Ag4CoCuSn2 (Pm)

Ag4CoCuSn2 was modelled from Ag2NiSn (Pm; itself made from Ag3Sn by substitution) by replacing Ni by Cu, then making a 1 + 1 superlattice of Cu and Co (100) planes (on the ordered crystal's own axes).

The geometry is from PBEsol (our DFT code, 420 eV cutoff) under symmetry constraints. Single-point runs followed with r2SCAN (our DFT code) and LDA (VASP). Values from the machine-learned potential PET-OMat-S follow a separate relaxation.

Computing times, on virtual CPUs of a shared Intel Xeon (Granite Rapids) server
Method | k-points | One run
PBEsol (our DFT code) | 8×7×6 | 1.9 min on 8 CPUs
LDA (VASP) | 8×7×6 | not given
r2SCAN (our DFT code) | 8×7×6 | 5.5 min on 4 CPUs
PET-OMat-S | n/a | under 1 s on 1 CPU
One run is the wall time to compute the 8-atom cell from scratch, at fixed geometry with those k-points, plus any analysis of its bands, orbitals and charges, which differs between methods.

The density of states is a broadened average over interpolated bands, and can be 20% or more from the value at the Fermi level itself. The spins were started parallel, and another order may lie lower.

The crystal is monoclinic (Pm). Its primitive cell in POSCAR format:
Ag4CoCuSn2
1.0
-4.4635 0 0
0 0.008 -5.3208
0 -5.5831 0.0377
Co Cu Ag Sn
1 1 4 2
Direct
0.5 0.6186 0.0117
0.5 0.189 0.729
0 0.3083 0.473
0 0.8127 0.2776
0.5 0.1194 0.2009
0 0.8945 0.7913
0 0.3848 0.9751
0.5 0.6728 0.5414

Property | Method and value
Formation energy (eV/atom) | PBEsol gives 0.098, PET-OMat-S gives 0.111
Spin moment per atom (μB) | PBEsol gives 0.08, r2SCAN gives 0.18, LDA gives 0.00
Volume per atom (Å³) | PBEsol gives 16.57, PET-OMat-S gives 17.61
Bulk modulus (GPa) | PET-OMat-S gives 82
Density of states within 0.4 eV of E_F (states/eV per atom) | PBEsol gives 0.52, r2SCAN gives 0.36, LDA gives 0.52

It has no band gap in PBEsol.

At 0 K, PET-OMat-S finds it unstable, with imaginary vibration in a supercell of 64 atoms (down to 35i cm⁻¹). In PBEsol it is unstable against its elements.